Relaxed structures from a DFT study of As on N's site in Si3N4 (P63/m)

They can include metastable forms and reference structures, such as a clean host or a free molecule. Learned potentials proposed many of the starting structures, and made any amorphous part.

A periodic cell (AsN47Si36, charge -2), relaxed in DD-RSH-CAM:
84
Lattice="3.8028 -6.5866 5.8122 -7.6055 0 5.8122 -3.8028 -6.5866 -5.8122" pbc="T T T"
N -6.166 -6.346 -2.251
N -2.799 -8.684 -2.188
N -2.399 -4.599 -2.063
Si -3.975 -3.85 -2.055
N -1.169 -10.76 -1.026
N -8.831 -6.852 -0.81
Si -6.197 -5.431 -0.787
Si -3.602 -9.252 -0.748
N -5.169 -8.511 -0.745
N -1.397 -6.767 -0.713
Si -1.555 -5.046 -0.658
N -1.357 -1.996 -0.724
N -4.79 -4.433 -0.641
Si -0.938 -10.376 0.729
N -7.572 -8.785 0.694
N -0.128 -8.756 0.743
N -2.795 -8.735 0.727
Si -6 -8.08 0.709
Si -8.932 -7.711 0.718
Si -1.415 -7.667 0.749
N -6.196 -6.361 0.711
N -3.815 -2.261 0.739
Si -2.227 -1.576 0.723
N -2.393 -4.614 0.785
Si -4.001 -3.958 0.779
Si -2.361 -11.877 1.993
N -3.85 -10.962 2.154
Si -3.603 -9.269 2.19
N -5.165 -8.516 2.17
N -8.823 -6.831 2.241
N -1.421 -6.761 2.213
Si -6.231 -5.437 2.18
Si 1.425 -5.427 2.219
Si -1.543 -5.039 2.22
N -7.603 -4.38 2.21
N -4.814 -4.447 2.208
N 0.043 -4.37 2.191
Si -7.427 -2.66 2.181
Si 0.24 -2.649 2.174
N -1.363 -2.003 2.167
Si -9.165 -5.119 2.328
N -1.17 -10.747 2.487
N -6.223 -11.245 3.51
Si -7.775 -10.474 3.514
N -7.551 -8.774 3.598
Si -5.995 -8.09 3.631
Si -1.388 -7.738 3.648
N -2.418 -4.629 3.639
Si -3.989 -3.929 3.625
N -6.584 -2.164 3.62
N -3.76 -2.231 3.579
Si -2.192 -1.464 3.598
Si -5.131 -1.198 3.582
N -2.838 -8.697 3.651
N 0.024 -8.721 3.717
Si 1.602 -8.034 3.666
Si -8.936 -7.766 3.664
N -6.174 -6.37 3.65
N 1.457 -6.331 3.679
Si -5.345 -11.721 4.922
N -3.79 -10.97 5.05
Si -3.622 -9.254 5.091
N -5.226 -8.586 5.11
N -1.426 -6.802 5.094
Si -6.204 -5.439 5.112
Si -1.58 -5.08 5.075
N -7.569 -4.38 5.121
N -4.812 -4.409 5.059
N -0.045 -4.362 5.072
Si -7.369 -2.658 5.09
Si 1.434 -5.29 5.255
As -6.854 -11.83 6.531
N -2.805 -8.767 6.541
Si -1.366 -7.776 6.521
N 1.323 -6.498 6.526
N -2.438 -4.64 6.49
Si -3.992 -3.904 6.484
N -6.542 -2.151 6.533
Si -6.119 -8.154 6.556
N -6.205 -6.399 6.558
Si -1.58 -5.1 7.91
N -4.799 -4.395 7.892
N -5.224 -8.573 7.998
N -1.403 -6.826 7.954

A periodic cell (AsN47Si36, charge -3, net moment 1 μB), relaxed in DD-RSH-CAM:
84
Lattice="3.8028 -6.5866 5.8122 -7.6055 0 5.8122 -3.8028 -6.5866 -5.8122" pbc="T T T"
N -2.79 -8.698 -2.196
N -6.152 -6.375 -2.191
N -2.456 -4.666 -2.162
N -1.207 -10.741 -0.761
N -8.673 -6.872 -0.812
Si -1.594 -5.073 -0.753
Si -3.561 -9.251 -0.736
N -5.162 -8.54 -0.729
N -1.384 -6.796 -0.713
Si -6.226 -5.417 -0.728
N -4.814 -4.393 -0.701
N -1.399 -2.029 -0.725
As -11.106 -6.163 0.334
N -7.577 -8.783 0.737
N 0.01 -8.77 0.743
N -2.81 -8.718 0.735
Si -6.008 -8.086 0.728
Si -1.366 -7.757 0.723
Si -8.959 -7.671 0.731
N -6.164 -6.361 0.733
N -2.413 -4.63 0.741
Si -3.998 -3.917 0.736
N -3.787 -2.193 0.727
Si -2.2 -1.481 0.717
Si -0.105 -10.568 0.868
Si -9.356 -4.991 1.941
Si -2.453 -11.971 2.199
Si -5.422 -11.658 2.21
N -3.848 -10.959 2.18
Si -3.59 -9.254 2.187
N -5.167 -8.53 2.186
N -8.828 -6.768 2.218
N -1.396 -6.798 2.182
Si -6.278 -5.407 2.187
Si 1.407 -5.417 2.197
Si -1.571 -5.078 2.18
N -7.618 -4.35 2.199
N -4.818 -4.421 2.183
N 0.013 -4.385 2.201
Si -7.389 -2.668 2.193
Si 0.246 -2.665 2.17
N -1.348 -1.956 2.157
N -1.179 -10.832 2.276
N -6.231 -11.21 3.649
Si -0.195 -10.495 3.64
N -7.574 -8.775 3.643
N -2.808 -8.718 3.645
Si -6.004 -8.093 3.643
Si 1.598 -8.09 3.648
Si -8.938 -7.714 3.62
Si -1.378 -7.745 3.633
N -6.164 -6.364 3.649
N -2.421 -4.656 3.633
Si -3.995 -3.942 3.623
N -6.554 -2.167 3.644
N -3.742 -2.249 3.566
Si -2.18 -1.509 3.622
Si -5.106 -1.194 3.61
Si -7.818 -10.483 3.684
N 0.01 -8.763 3.653
N 1.406 -6.359 3.656
N -3.787 -10.969 5.04
Si -3.596 -9.274 5.094
N -5.169 -8.538 5.105
N -1.411 -6.795 5.085
Si -6.217 -5.418 5.096
Si 1.384 -5.364 5.094
Si -1.599 -5.074 5.1
N -7.6 -4.385 5.094
N -4.801 -4.409 5.087
N -0.038 -4.37 5.085
Si -7.374 -2.664 5.095
Si -5.411 -11.779 5.193
N -2.779 -8.747 6.542
Si -1.368 -7.742 6.536
N -2.445 -4.643 6.543
N -6.489 -2.281 6.541
Si -6.019 -8.11 6.562
N -6.181 -6.365 6.552
N 1.281 -6.344 6.552
Si -4.01 -3.889 6.553
N -5.139 -8.474 8.016
N -1.398 -6.804 7.986
N -4.803 -4.402 8.004

A periodic cell (AsN47Si36, charge -4), relaxed in DD-RSH-CAM:
84
Lattice="3.8028 -6.5866 5.8122 -7.6055 0 5.8122 -3.8028 -6.5866 -5.8122" pbc="T T T"
As -3.525 -6.321 -5.159
N -2.786 -8.713 -2.198
N -6.126 -6.379 -2.21
N -2.449 -4.641 -2.207
N -8.659 -6.851 -0.826
Si -1.607 -5.075 -0.795
N -1.155 -10.803 -0.72
Si -3.584 -9.228 -0.74
N -5.183 -8.537 -0.728
N -1.406 -6.796 -0.731
Si -6.192 -5.41 -0.749
N -4.785 -4.383 -0.716
N -1.376 -2.01 -0.734
N -7.612 -8.766 0.727
N -2.827 -8.705 0.727
N -0.015 -8.742 0.736
Si -6.047 -8.081 0.726
Si -1.382 -7.741 0.713
Si -9.064 -7.626 0.72
N -6.146 -6.351 0.716
N -2.406 -4.63 0.723
Si -3.983 -3.899 0.727
N -3.757 -2.176 0.72
Si -2.145 -1.442 0.725
Si -0.076 -10.576 0.869
Si -9.385 -5.002 1.818
Si -2.449 -11.963 2.188
Si -5.429 -11.659 2.241
N -3.857 -10.954 2.182
Si -3.599 -9.249 2.182
N -5.183 -8.533 2.179
N -8.748 -6.779 2.226
N -1.413 -6.787 2.175
Si -6.297 -5.402 2.171
Si 1.415 -5.423 2.2
Si -1.578 -5.071 2.174
N -4.819 -4.413 2.171
N 0.011 -4.408 2.214
N -7.623 -4.332 2.171
Si -7.387 -2.659 2.186
Si 0.241 -2.691 2.169
N -1.375 -2.028 2.176
N -1.2 -10.797 2.262
Si -0.185 -10.484 3.613
N -2.814 -8.692 3.633
N 0.01 -8.747 3.646
Si -6.005 -8.094 3.642
Si 1.602 -8.086 3.647
Si -8.926 -7.721 3.604
Si -1.381 -7.73 3.626
N -6.154 -6.363 3.641
N -2.428 -4.651 3.635
Si -4.005 -3.94 3.619
N -6.558 -2.163 3.647
N -3.758 -2.246 3.567
Si -2.193 -1.519 3.617
Si -5.113 -1.182 3.618
N -6.227 -11.244 3.712
Si -7.798 -10.505 3.714
N -7.567 -8.795 3.664
N 1.413 -6.354 3.667
N -3.726 -10.954 4.994
Si -3.579 -9.265 5.088
N -5.162 -8.535 5.104
N -1.414 -6.781 5.08
Si -6.215 -5.424 5.091
Si 1.367 -5.355 5.106
Si -1.607 -5.061 5.11
N -7.608 -4.407 5.067
N -4.799 -4.418 5.086
N -0.043 -4.349 5.081
Si -7.368 -2.695 5.094
Si -5.345 -11.768 5.273
N -2.764 -8.73 6.537
Si -1.341 -7.731 6.534
N 1.197 -6.332 6.542
N -6.462 -2.41 6.542
Si -6.034 -8.12 6.557
N -6.177 -6.365 6.55
N -2.452 -4.632 6.563
Si -4.027 -3.866 6.562
N -5.138 -8.459 8.01
N -1.405 -6.801 7.989
N -4.789 -4.417 8.028
